Triclinic Sr3Ti4V2O15 from first principles

The starting structure is that of BaTi2O5 (C2/m), with the Ti on one of its sites replaced by V, and Ba replaced by Sr.

Method
VASP relaxed the atoms and the lattice in PBE+U, with PBE PAW potentials (O, Ti_pv, V_pv, Sr_sv), a 520 eV cutoff, Gaussian smearing of 0.05 eV, U = 3.25 eV on V d and 6×6×3 k-points along the computed cell's own vectors. r2SCAN was run once at that geometry, with no U, from the same starting spins. The spins are collinear and spin–orbit coupling is left out, so no moment has an orbital part. An atom's moment is the part within a sphere round it, so the atoms' moments needn't add up to the cell's. In a test, such moments on V to Ni lay typically 0.2 to 0.4 μB from measured ordered moments. In a test, a search of spin orders like the one below ended with antiparallel spins for three in four known antiferromagnets, and with parallel ones for seven in eight ferromagnets.

Computing times, on virtual CPUs of a shared Intel Xeon server
Method | k-points | Work | Runs | Total CPU time
PBE+U (VASP) | 6×6×3 | 1 cell of 24 atoms, relaxed | 15 | 40 h
r2SCAN (VASP) | 6×6×3 | 1 cell of 24 atoms, fixed geometry | 1 | 3.8 h
A total includes any relaxation, mostly from another method's geometry, and further runs for band edges, spin states, other properties or references, whose cells and meshes can differ.

In a metal, r2SCAN tends to overstate moments. The PBE+U formation energy is against the pure elements, each relaxed by the same method but with no U on V. It includes the fitted corrections of Wang et al. (2021) that the Materials Project uses: −0.687 eV for each O and −1.700 eV for each V. In a test on known compounds, such values lay typically 0.05 eV per atom from measured enthalpies, and over 0.18 in one case of ten. It doesn't show whether the crystal is stable against other compounds.

Structure
The crystal is triclinic (P1). Its 24-atom cell in JSON:
{"lattice_angstrom": [[-0.0026, -3.8617, -0.0022], [-8.4342, 1.925, -0.0351], [2.0969, -0.0037, -9.2247]], "species": ["O", "O", "O", "O", "O", "O", "O", "O", "O", "O", "O", "O", "O", "O", "O", "Ti", "Ti", "Ti", "Ti", "V", "V", "Sr", "Sr", "Sr"], "fractional": [[0.0038, 0.0037, 0.9941], [0.9548, 0.8958, 0.3104], [0.0535, 0.1035, 0.6947], [0.8007, 0.5968, 0.1111], [0.2034, 0.4045, 0.8853], [0.7412, 0.4729, 0.3958], [0.2664, 0.5271, 0.6019], [0.6751, 0.3462, 0.6628], [0.3313, 0.6539, 0.3364], [0.466, 0.9283, 0.789], [0.5401, 0.0694, 0.2062], [0.8946, 0.7847, 0.5762], [0.1086, 0.2155, 0.4231], [0.8485, 0.6935, 0.8205], [0.1587, 0.308, 0.1799], [0.8424, 0.6762, 0.2994], [0.1635, 0.3234, 0.6971], [0.2154, 0.416, 0.3712], [0.7975, 0.59, 0.6299], [0.0052, 0.0849, 0.2193], [0.9656, 0.928, 0.8], [0.4932, 0.986, 0.5115], [0.3591, 0.717, 0.9939], [0.6406, 0.2814, 0.9998]]}

Spin moments in μB, in the same order of atoms:
PBE+U: −0.06 0.00 −0.01 0.00 0.00 0.00 0.00 0.00 0.00 −0.03 −0.09 −0.01 −0.01 0.00 0.00 0.02 0.01 0.02 0.01 1.13 0.95 0.00 0.00 0.00
r2SCAN: −0.09 0.01 0.00 0.00 0.00 0.00 0.00 0.00 0.00 −0.08 −0.09 0.00 0.00 0.00 0.00 0.02 0.02 0.02 0.02 1.14 0.93 0.00 0.00 0.00

Results
Net spin moment of the 24-atom cell: PBE+U gives 2.00 μB, r2SCAN gives 2.00 μB
Formation energy: PBE+U gives −3.269 eV/atom
Volume: PBE+U gives 12.53 Å³ per atom

In PBE+U the state given has parallel spins, and no gap or one of under 0.1 eV. Its spins started with sizes of 0.6 μB on Ti and 3 μB on V. The crystal was first relaxed from a start with parallel spins, and one other pattern of signs was then tried at that geometry. The first state was taken further. The other had antiparallel spins that cancel, and lay 106 meV per atom of V above it. An order that wasn't tried may lie lower. While the symmetry was kept, the lowest of these states had partly filled d levels and no gap. So it was relaxed again with no symmetry, which lets the d orbitals fill otherwise. That lowered it by 11 meV per atom, and gave the structure and values here. The orders weren't compared again. Any distortions of under 0.02 Å were then averaged out. The crystal started in the space group C2/m and ended in P1. That change may belong to this one state at 0 K, and need not be seen in a sample.